Relaxed structures: SrTiO3

In SrTiO3, a fraction x of the Sr atoms was replaced by Mg. Every composition used one cell of 10 atoms with 2 of these sites, and the atoms and the lattice relaxed.

SrTiO3 (Pm-3m), relaxed in LDA+U:
{"group": "Pm-3m", "cell": {"a": 3.865}, "sites": [["O", "3c", 0, 0.5, 0.5], ["Sr", "1a", 0, 0, 0], ["Ti", "1b", 0.5, 0.5, 0.5]]}

SrMgTi2O6 (Fm-3m), unstable to distortion according to a learned potential, relaxed in r2SCAN:
{"group": "Fm-3m", "cell": {"a": 7.718}, "sites": [["Mg", "4a", 0, 0, 0], ["O", "24d", 0, 0.25, 0.25], ["Sr", "4b", 0, 0, 0.5], ["Ti", "8c", 0.25, 0.25, 0.25]]}

SrMgTi2O6 (Fm-3m), unstable to distortion according to a learned potential, relaxed in LDA+U:
{"group": "Fm-3m", "cell": {"a": 7.649}, "sites": [["Mg", "4a", 0, 0, 0], ["O", "24d", 0, 0.25, 0.25], ["Sr", "4b", 0, 0, 0.5], ["Ti", "8c", 0.25, 0.25, 0.25]]}

SrMgTi2O6 (Fm-3m), unstable to distortion according to a learned potential, relaxed in r2SCAN+D3(BJ):
{"group": "Fm-3m", "cell": {"a": 7.696}, "sites": [["Mg", "4a", 0, 0, 0], ["O", "24d", 0, 0.25, 0.25], ["Sr", "4b", 0, 0, 0.5], ["Ti", "8c", 0.25, 0.25, 0.25]]}

MgTiO3 (Pm-3m), relaxed in r2SCAN:
{"group": "Pm-3m", "cell": {"a": 3.807}, "sites": [["Mg", "1a", 0, 0, 0], ["O", "3c", 0, 0.5, 0.5], ["Ti", "1b", 0.5, 0.5, 0.5]]}

MgTiO3 (Pm-3m), relaxed in LDA+U:
{"group": "Pm-3m", "cell": {"a": 3.781}, "sites": [["Mg", "1a", 0, 0, 0], ["O", "3c", 0, 0.5, 0.5], ["Ti", "1b", 0.5, 0.5, 0.5]]}

MgTiO3 (Pm-3m), relaxed in r2SCAN+D3(BJ):
{"group": "Pm-3m", "cell": {"a": 3.796}, "sites": [["Mg", "1a", 0, 0, 0], ["O", "3c", 0, 0.5, 0.5], ["Ti", "1b", 0.5, 0.5, 0.5]]}
